Computed properties of YLuRu4Ge2Si2 (Amm2)

YLuRu4Ge2Si2 was derived from YRu2GeSi (I4mm) by replacing 50% of the Y by Lu in an ordered pattern.

The DFT code relaxed the cell in r2SCAN, with the DFT code's soft PAW datasets, plane waves to 500 eV, Gaussian smearing of 0.1 eV. A copy was also relaxed with the hybrid HSE06, PBEsol and the hybrid HISS+SOC.

Computing times, on virtual CPUs of a shared AMD EPYC server
Method | k-points | One run
r2SCAN | 7×7×6 | 2.6 min on 1 CPU
PBEsol | 7×7×6 | 1.9 min on 1 CPU
r2SCAN+SOC | 7×7×6 | 1.8 min on 4 CPUs
HISS+SOC | 7×7×6 | 7.5 min on 16 CPUs
HSE06 | 7×7×6 | 94 s on 8 CPUs
One run is the wall time to compute the 10-atom cell from scratch, at fixed geometry with those k-points, plus any analysis of its bands, orbitals and charges, which differs between methods.

HSE06 tends to make a metal's bands too wide and its moments too large, so a GGA is often nearer to measurement. HISS+SOC tends to make a metal's bands too wide and its moments too large, so a GGA is often nearer to measurement. HISS is a doubly range-separated hybrid on PBE, with exact exchange only at middle range. The density of states is a broadened average over interpolated bands, and can be 20% or more from the value at the Fermi level itself.

Property | r2SCAN | HSE06 | PBEsol | HISS+SOC
Formation energy (eV/atom) | −0.822 | −0.932 | −0.777 | n/a
Volume per atom (Å³) | 16.85 | 16.76 | 16.58 | 16.58
Bulk modulus (GPa) | n/a | n/a | 160 | n/a
Density of states within 0.4 eV of E_F (states/eV per atom) | 0.46 | 0.34 | 0.51 | 0.31
Shear modulus (GPa) | n/a | n/a | 70 | n/a
Debye temperature from elasticity (K) | n/a | n/a | 371 | n/a

It has no band gap in r2SCAN. It has none in HISS+SOC or HSE06 either. The machine-learned potential SevenNet-l3i5 disagrees on the shear modulus, giving 45 GPa.

At 0 K, r2SCAN finds no imaginary vibration at the zone centre.

The crystal is orthorhombic, Amm2 (No. 38), with a = 5.920 Å, b = 5.921 Å, c = 9.613 Å. Its sites are Si 2b (1/2, 0, 0.135), 2a (0, 0, 0.635); Ge 2a (0, 0, 0.374), 2b (1/2, 0, 0.873); Lu 2a (0, 0, 0.001); Y 2b (1/2, 0, 0.500); Ru 8f (0.249, 0.250, 0.245).